Relaxed structures: La3SnO2

In La3SnO2, every O atom was replaced by C or N. Each began in the structure of La3SnO2, and the atoms and the lattice relaxed within its symmetry.

La3SnO2 (I4/mmm), relaxed in PBEsol (VASP):
{"group": "I4/mmm", "cell": {"a": 4.776, "c": 12.046}, "sites": [["La", "2a", 0, 0, 0], ["La", "4d", 0, 0.5, 0.25], ["O", "4e", 0, 0, 0.1975], ["Sn", "2b", 0, 0, 0.5]]}

La3SnO2 (I4/mmm), relaxed in SOGGA11 (VASP):
{"group": "I4/mmm", "cell": {"a": 4.771, "c": 12.303}, "sites": [["La", "2a", 0, 0, 0], ["La", "4d", 0, 0.5, 0.25], ["O", "4e", 0, 0, 0.1958], ["Sn", "2b", 0, 0, 0.5]]}

La3SnO2 (I4/mmm), relaxed in AM05 (SIESTA):
{"group": "I4/mmm", "cell": {"a": 4.809, "c": 12.104}, "sites": [["La", "2a", 0, 0, 0], ["La", "4d", 0, 0.5, 0.25], ["O", "4e", 0, 0, 0.198], ["Sn", "2b", 0, 0, 0.5]]}

La3SnC2 (I4/mmm), relaxed in PBEsol (VASP):
{"group": "I4/mmm", "cell": {"a": 5.28, "c": 10.223}, "sites": [["C", "4e", 0, 0, 0.2252], ["La", "2a", 0, 0, 0], ["La", "4d", 0, 0.5, 0.25], ["Sn", "2b", 0, 0, 0.5]]}

La3SnC2 (I4/mmm), relaxed in SOGGA11 (VASP):
{"group": "I4/mmm", "cell": {"a": 5.293, "c": 10.406}, "sites": [["C", "4e", 0, 0, 0.2218], ["La", "2a", 0, 0, 0], ["La", "4d", 0, 0.5, 0.25], ["Sn", "2b", 0, 0, 0.5]]}

La3SnC2 (I4/mmm), relaxed in AM05 (SIESTA):
{"group": "I4/mmm", "cell": {"a": 5.304, "c": 10.327}, "sites": [["C", "4e", 0, 0, 0.2251], ["La", "2a", 0, 0, 0], ["La", "4d", 0, 0.5, 0.25], ["Sn", "2b", 0, 0, 0.5]]}

La3SnN2 (I4/mmm), unstable to distortion according to a learned potential, relaxed in PBEsol (VASP):
{"group": "I4/mmm", "cell": {"a": 4.849, "c": 12.134}, "sites": [["La", "2a", 0, 0, 0], ["La", "4d", 0, 0.5, 0.25], ["N", "4e", 0, 0, 0.1955], ["Sn", "2b", 0, 0, 0.5]]}

La3SnN2 (I4/mmm), unstable to distortion according to a learned potential, relaxed in SOGGA11 (VASP):
{"group": "I4/mmm", "cell": {"a": 4.831, "c": 12.274}, "sites": [["La", "2a", 0, 0, 0], ["La", "4d", 0, 0.5, 0.25], ["N", "4e", 0, 0, 0.1942], ["Sn", "2b", 0, 0, 0.5]]}

La3SnN2 (I4/mmm), unstable to distortion according to a learned potential, relaxed in AM05 (SIESTA):
{"group": "I4/mmm", "cell": {"a": 4.896, "c": 12.15}, "sites": [["La", "2a", 0, 0, 0], ["La", "4d", 0, 0.5, 0.25], ["N", "4e", 0, 0, 0.1967], ["Sn", "2b", 0, 0, 0.5]]}

La3SnN2 (I4/mmm), held on the lattice of La3SnO2, relaxed in r2SCAN (VASP):
{"group": "I4/mmm", "cell": {"a": 4.821, "c": 12.226}, "sites": [["La", "2a", 0, 0, 0], ["La", "4d", 0, 0.5, 0.25], ["N", "4e", 0, 0, 0.1948], ["Sn", "2b", 0, 0, 0.5]]}

La3SnN2 (I4/mmm), held on the lattice of La3SnO2, relaxed in PBEsol (VASP):
{"group": "I4/mmm", "cell": {"a": 4.776, "c": 12.046}, "sites": [["La", "2a", 0, 0, 0], ["La", "4d", 0, 0.5, 0.25], ["N", "4e", 0, 0, 0.1947], ["Sn", "2b", 0, 0, 0.5]]}

La3SnN2 (I4/mmm), held on the lattice of La3SnO2, relaxed in SOGGA11 (VASP):
{"group": "I4/mmm", "cell": {"a": 4.77, "c": 12.303}, "sites": [["La", "2a", 0, 0, 0], ["La", "4d", 0, 0.5, 0.25], ["N", "4e", 0, 0, 0.1929], ["Sn", "2b", 0, 0, 0.5]]}

La3SnN2 (I4/mmm), held on the lattice of La3SnO2, relaxed in AM05 (SIESTA):
{"group": "I4/mmm", "cell": {"a": 4.809, "c": 12.102}, "sites": [["La", "2a", 0, 0, 0], ["La", "4d", 0, 0.5, 0.25], ["N", "4e", 0, 0, 0.1953], ["Sn", "2b", 0, 0, 0.5]]}
